Relaxed structures from a DFT study of Cl on Se's site in GeSe2 (I-42d)

They can include metastable forms and reference structures, such as a clean host or a free molecule. Learned potentials proposed many of the starting structures, and made any amorphous part.

A periodic cell (ClGe16Se31, charge -1), relaxed in r2SCAN+rVV10:
48
Lattice="-11.5864 0 0 0 -11.5864 0 -5.7932 -5.7932 9.6418" pbc="T T T"
Ge -5.831 -11.539 0.017
Ge -5.715 -5.749 0.06
Ge -0.095 -5.74 0.105
Cl -10.513 -10.322 1.102
Se -4.315 -10.178 1.216
Se -7.158 -7.281 1.157
Se -7.213 -1.46 1.242
Se -1.502 -7.222 1.254
Se -10.247 -4.276 1.282
Se -4.294 -4.335 1.316
Se -1.619 -1.403 1.324
Ge -5.77 -8.751 2.419
Ge -5.787 -2.885 2.471
Ge -11.695 -2.812 2.465
Se -9.723 -7.475 3.052
Ge -12.03 -7.929 3.316
Se -13.068 -10.134 3.454
Se -10.175 -12.989 3.629
Se -7.273 -4.319 3.637
Se -4.369 -13.059 3.743
Se -7.172 -10.205 3.653
Se -4.388 -7.356 3.717
Se -13.066 -4.259 3.72
Ge -8.647 -8.703 4.746
Ge -8.748 -14.468 4.817
Ge -14.473 -8.847 4.83
Ge -14.563 -14.515 5.001
Se -12.918 -7.138 5.534
Se -7.286 -13.041 6.03
Se -10.147 -10.08 5.969
Se -7.269 -7.232 6.004
Se -10.199 -4.37 5.972
Se -13.074 -13.037 6.127
Se -4.324 -10.105 6.209
Se -4.352 -4.391 6.204
Ge -8.69 -11.512 7.194
Ge -8.761 -5.818 7.181
Ge -14.439 -5.989 7.314
Ge -14.494 -11.616 7.363
Se -7.359 -15.972 8.443
Se -10.115 -12.949 8.407
Se -7.245 -10.091 8.41
Se -10.253 -7.216 8.384
Se -13.035 -10.147 8.53
Se -16.144 -7.326 8.461
Se -13.185 -15.936 8.616
Se -15.983 -12.991 8.591
Ge -5.966 -5.912 9.604

A periodic cell (ClGe16Se31, charge +1), relaxed in HSE06:
48
Lattice="-11.5864 0 0 0 -11.5864 0 -5.7932 -5.7932 9.6418" pbc="T T T"
Ge -5.777 -11.572 0.006
Ge -5.779 -5.793 0.01
Se -1.456 -7.26 1.135
Cl -10.496 -10.142 1.203
Se -4.338 -10.142 1.211
Se -7.2 -7.253 1.204
Se -4.344 -4.351 1.207
Se -10.159 -4.346 1.201
Se -7.195 -1.447 1.201
Se -1.462 -1.44 1.256
Ge -5.777 -8.702 2.407
Ge -11.58 -2.914 2.424
Ge -5.772 -2.897 2.4
Ge -11.699 -8.541 2.529
Se -10.015 -7.276 3.499
Se -4.327 -13.06 3.613
Se -10.146 -13.05 3.604
Se -7.222 -10.146 3.597
Se -4.332 -7.272 3.621
Se -13.032 -4.327 3.622
Se -7.231 -4.308 3.61
Se -12.997 -10.098 3.683
Ge -14.482 -14.484 4.827
Ge -8.68 -14.467 4.805
Ge -8.658 -8.739 4.817
Ge -14.512 -8.685 4.874
Se -13.041 -13.051 6.028
Se -7.258 -13.034 6.027
Se -4.33 -10.174 6.037
Se -10.124 -10.128 6.026
Se -7.264 -7.221 5.974
Se -4.325 -4.36 6.02
Se -10.132 -4.328 5.994
Se -13.054 -7.272 6.082
Ge -14.463 -11.604 7.238
Ge -8.692 -11.585 7.22
Ge -8.719 -5.795 7.171
Ge -14.446 -5.745 7.233
Se -7.211 -15.96 8.362
Se -15.937 -13.012 8.439
Se -10.124 -13.005 8.438
Se -13.023 -10.17 8.437
Se -7.244 -10.15 8.421
Se -10.122 -7.202 8.431
Se -13.017 -15.919 8.456
Se -15.806 -7.199 8.555
Ge -5.913 -5.936 9.515
Ge -5.788 -11.564 9.616

A periodic cell (ClGe16Se31, net moment 1 μB), relaxed in HSE06:
48
Lattice="-11.5864 0 0 0 -11.5864 0 -5.7932 -5.7932 9.6418" pbc="T T T"
Ge -5.79 -5.76 0.002
Ge -0.047 -5.696 0.001
Ge -5.771 -0.017 0.016
Cl -10.142 -10.653 1.031
Se -4.351 -10.139 1.202
Se -7.206 -7.239 1.177
Se -10.144 -4.307 1.204
Se -4.352 -4.348 1.231
Se -7.19 -1.451 1.246
Se -1.522 -7.014 1.269
Se -1.401 -1.49 1.253
Ge -5.792 -8.69 2.388
Ge -11.561 -8.448 2.37
Ge -5.765 -2.898 2.445
Ge -11.557 -2.923 2.476
Se -12.955 -10.022 3.536
Se -4.297 -13.066 3.637
Se -7.319 -10.066 3.552
Se -4.347 -7.29 3.627
Se -10.139 -13.068 3.694
Se -10.104 -7.073 3.697
Se -13 -4.334 3.695
Se -7.222 -4.308 3.657
Ge -14.456 -8.731 4.789
Ge -8.709 -8.61 4.797
Ge -14.457 -14.487 4.874
Ge -8.652 -14.464 4.879
Se -4.303 -10.203 5.972
Se -10.117 -10.108 5.972
Se -13.028 -7.276 5.988
Se -7.237 -7.231 6.031
Se -4.303 -4.369 6.045
Se -13.045 -13.054 6.107
Se -7.23 -13.009 6.066
Se -10.071 -4.3 6.128
Ge -8.676 -11.517 7.202
Ge -14.453 -5.851 7.2
Ge -14.492 -11.597 7.266
Ge -8.646 -5.795 7.26
Se -15.889 -7.414 8.252
Se -13.037 -16.01 8.44
Se -10.12 -12.939 8.414
Se -7.219 -10.066 8.361
Se -7.112 -16.038 8.482
Se -15.98 -12.975 8.495
Se -13.055 -10.14 8.452
Se -10.087 -7.223 8.469
Ge -5.748 -6.075 9.508

A periodic cell (ClGe16Se31, charge -1), relaxed in HSE06:
48
Lattice="-11.5864 0 0 0 -11.5864 0 -5.7932 -5.7932 9.6418" pbc="T T T"
Ge -0.113 -5.662 0.035
Ge -5.774 -0.021 0.017
Cl -9.942 -11.026 1.074
Se -4.379 -10.124 1.201
Se -7.207 -7.221 1.167
Se -10.154 -4.264 1.184
Se -4.357 -4.357 1.254
Se -7.166 -1.466 1.264
Se -1.387 -1.53 1.272
Se -1.581 -6.82 1.384
Ge -11.486 -8.525 1.988
Ge -5.808 -8.669 2.4
Ge -11.545 -2.938 2.518
Ge -5.746 -2.899 2.473
Se -12.965 -9.992 3.389
Se -7.35 -10.02 3.558
Se -4.276 -13.06 3.652
Se -4.362 -7.296 3.655
Se -10.245 -7.093 3.669
Se -7.214 -4.31 3.672
Se -10.157 -13.088 3.784
Se -12.997 -4.329 3.754
Ge -14.407 -8.776 4.708
Ge -8.796 -8.526 4.734
Ge -14.437 -14.46 4.917
Ge -8.627 -14.468 4.919
Se -10.127 -10.105 5.92
Se -13.033 -7.27 5.927
Se -4.289 -10.19 5.955
Se -7.279 -7.233 6.028
Se -4.3 -4.355 6.048
Se -7.225 -12.981 6.082
Se -13.061 -13.021 6.178
Se -10.021 -4.267 6.226
Ge -8.678 -11.462 7.185
Ge -14.466 -5.892 7.165
Ge -14.536 -11.571 7.308
Ge -8.597 -5.782 7.323
Se -15.954 -7.477 8.098
Se -7.192 -10.019 8.306
Se -13.064 -16.051 8.431
Se -10.115 -12.901 8.396
Se -13.075 -10.112 8.477
Se -10.066 -7.221 8.495
Se -7.051 -16.063 8.594
Se -16.004 -12.957 8.555
Ge -17.275 -6.17 9.526
Ge -11.588 -11.535 9.635

A periodic cell (ClGe16Se31, charge +1), relaxed in DD-RSH-CAM:
48
Lattice="-11.5864 0 0 0 -11.5864 0 -5.7932 -5.7932 9.6418" pbc="T T T"
Ge -5.782 -5.792 0.009
Se -1.449 -7.264 1.138
Cl -10.507 -10.143 1.204
Se -4.352 -10.143 1.213
Se -7.192 -7.253 1.207
Se -4.352 -4.352 1.208
Se -10.163 -4.346 1.201
Se -7.186 -1.445 1.198
Se -1.454 -1.437 1.252
Ge -5.777 -8.701 2.415
Ge -11.579 -2.912 2.422
Ge -5.776 -2.898 2.401
Ge -11.697 -8.543 2.531
Se -10.015 -7.278 3.498
Se -10.148 -13.056 3.607
Se -4.327 -13.069 3.612
Se -7.221 -10.149 3.598
Se -4.331 -7.271 3.624
Se -13.031 -4.318 3.623
Se -7.23 -4.308 3.612
Se -12.996 -10.098 3.681
Ge -14.482 -14.484 4.832
Ge -8.677 -14.467 4.804
Ge -8.659 -8.742 4.811
Ge -2.925 -8.686 4.87
Se -13.038 -13.051 6.026
Se -7.263 -13.035 6.03
Se -4.326 -10.173 6.035
Se -10.121 -10.127 6.024
Se -7.279 -7.221 5.975
Se -4.323 -4.361 6.022
Se -10.123 -4.329 5.993
Se -13.064 -7.272 6.082
Ge -14.461 -11.606 7.232
Ge -8.691 -11.582 7.219
Ge -8.719 -5.793 7.179
Ge -14.447 -5.743 7.236
Se -7.21 -15.958 8.365
Se -15.936 -13.003 8.437
Se -10.122 -12.997 8.44
Se -13.025 -10.175 8.433
Se -7.242 -10.157 8.422
Se -10.121 -7.206 8.43
Se -13.016 -15.919 8.453
Se -15.806 -7.195 8.556
Ge -5.911 -5.932 9.512
Ge -11.57 -17.365 9.639
Ge -5.787 -11.565 9.619

A periodic cell (ClGe16Se31, net moment 1 μB), relaxed in DD-RSH-CAM:
48
Lattice="-11.5864 0 0 0 -11.5864 0 -5.7932 -5.7932 9.6418" pbc="T T T"
Ge -5.773 -0.015 0.011
Cl -10.151 -10.66 1.029
Se -4.359 -10.14 1.203
Se -7.196 -7.237 1.178
Se -10.152 -4.31 1.203
Se -4.363 -4.348 1.232
Se -7.179 -1.451 1.246
Se -1.519 -7.011 1.272
Se -1.389 -1.488 1.253
Ge -5.791 -8.69 2.393
Ge -11.563 -8.444 2.377
Ge -11.556 -2.924 2.479
Ge -5.766 -2.899 2.452
Se -12.954 -10.02 3.536
Se -4.297 -13.066 3.638
Se -7.319 -10.065 3.553
Se -4.346 -7.29 3.626
Se -10.139 -13.066 3.692
Se -10.107 -7.075 3.701
Se -12.999 -4.333 3.695
Se -7.222 -4.312 3.658
Ge -14.457 -8.732 4.785
Ge -8.709 -8.61 4.795
Ge -14.458 -14.488 4.871
Ge -8.652 -14.464 4.871
Se -4.295 -10.2 5.975
Se -10.108 -10.108 5.974
Se -13.037 -7.277 5.988
Se -7.244 -7.231 6.03
Se -4.298 -4.371 6.045
Se -13.05 -13.057 6.104
Se -7.241 -13.008 6.065
Se -10.058 -4.297 6.13
Ge -8.676 -11.517 7.209
Ge -14.454 -5.853 7.204
Ge -14.489 -11.597 7.266
Ge -8.645 -5.796 7.265
Se -15.891 -7.416 8.249
Se -13.039 -16.01 8.438
Se -10.12 -12.941 8.414
Se -7.218 -10.065 8.361
Se -7.111 -16.039 8.481
Se -15.979 -12.968 8.494
Se -13.056 -10.14 8.451
Se -10.089 -7.221 8.47
Ge -5.744 -6.073 9.504
Ge -11.584 -11.553 9.638
Ge -5.843 -11.49 9.641

A periodic cell (ClGe16Se31, charge -1), relaxed in DD-RSH-CAM:
48
Lattice="-11.5864 0 0 0 -11.5864 0 -5.7932 -5.7932 9.6418" pbc="T T T"
Ge -0.113 -5.658 0.037
Ge -5.778 -0.019 0.022
Cl -9.945 -11.037 1.073
Se -4.376 -10.124 1.199
Se -7.209 -7.221 1.166
Se -10.15 -4.264 1.184
Se -4.354 -4.356 1.251
Se -7.165 -1.469 1.266
Se -1.385 -1.53 1.272
Se -1.577 -6.818 1.386
Ge -11.485 -8.524 1.988
Ge -5.808 -8.67 2.392
Ge -11.544 -2.941 2.514
Ge -5.744 -2.902 2.47
Se -12.969 -9.985 3.387
Se -7.353 -10.008 3.558
Se -4.277 -13.066 3.652
Se -4.363 -7.304 3.651
Se -10.249 -7.096 3.673
Se -7.216 -4.301 3.675
Se -10.159 -13.093 3.783
Se -12.998 -4.321 3.755
Ge -14.409 -8.775 4.712
Ge -8.798 -8.524 4.74
Ge -14.439 -14.46 4.921
Ge -8.63 -14.466 4.924
Se -10.125 -10.106 5.924
Se -13.029 -7.271 5.925
Se -4.289 -10.191 5.955
Se -7.276 -7.234 6.027
Se -4.298 -4.357 6.05
Se -7.222 -12.979 6.077
Se -13.06 -13.023 6.177
Se -10.018 -4.268 6.231
Ge -8.675 -11.464 7.182
Ge -14.466 -5.898 7.16
Ge -14.535 -11.573 7.303
Ge -8.592 -5.784 7.321
Se -15.961 -7.473 8.094
Se -7.192 -10.022 8.303
Se -13.068 -16.059 8.428
Se -10.117 -12.891 8.398
Se -13.076 -10.118 8.475
Se -10.068 -7.209 8.498
Se -7.047 -16.067 8.594
Se -16.006 -12.947 8.555
Ge -17.272 -6.17 9.53
Ge -11.59 -11.533 9.64

A periodic cell (ClGe16Se31, atomic moments summing to 0.7 μB), relaxed in r2SCAN+rVV10:
48
Lattice="-11.5864 0 0 0 -11.5864 0 -5.7932 -5.7932 9.6418" pbc="T T T"
Ge -5.794 -11.582 0.019
Ge -11.557 -0.22 0.054
Se -1.403 -7.216 1.142
Se -1.546 -1.663 1.137
Se -4.341 -10.146 1.218
Se -7.204 -7.257 1.15
Se -10.137 -4.375 1.209
Se -4.339 -4.333 1.185
Se -7.215 -1.465 1.218
Cl -10.108 -9.624 1.367
Ge -5.773 -8.675 2.401
Ge -11.643 -2.98 2.407
Ge -5.788 -2.922 2.418
Ge -11.537 -8.421 2.532
Se -10.184 -13.073 3.55
Se -4.326 -13.1 3.644
Se -12.9 -10.059 3.557
Se -7.232 -10.08 3.63
Se -4.298 -7.242 3.586
Se -7.255 -4.358 3.609
Se -13.006 -4.427 3.699
Se -10.109 -7.064 3.802
Ge -14.428 -8.687 4.778
Ge -8.664 -8.638 4.85
Ge -14.472 -2.961 4.848
Ge -8.701 -2.884 4.785
Se -4.274 -10.18 5.916
Se -13.013 -13.067 5.999
Se -7.242 -13.023 5.956
Se -10.113 -10.119 6.004
Se -13.012 -7.261 6.027
Se -7.228 -7.22 6.071
Se -4.339 -4.384 6.064
Se -10.113 -4.298 6.07
Ge -14.442 -11.601 7.184
Ge -8.669 -11.585 7.179
Ge -14.507 -5.875 7.25
Ge -8.657 -5.747 7.263
Se -15.935 -13.016 8.355
Se -10.098 -13.02 8.417
Se -13.024 -10.153 8.412
Se -7.218 -10.136 8.36
Se -15.894 -7.412 8.368
Se -10.135 -7.201 8.426
Se -13.121 -15.987 8.494
Se -7.16 -16.017 8.508
Ge -11.558 -11.581 9.613
Ge -5.762 -11.555 9.573
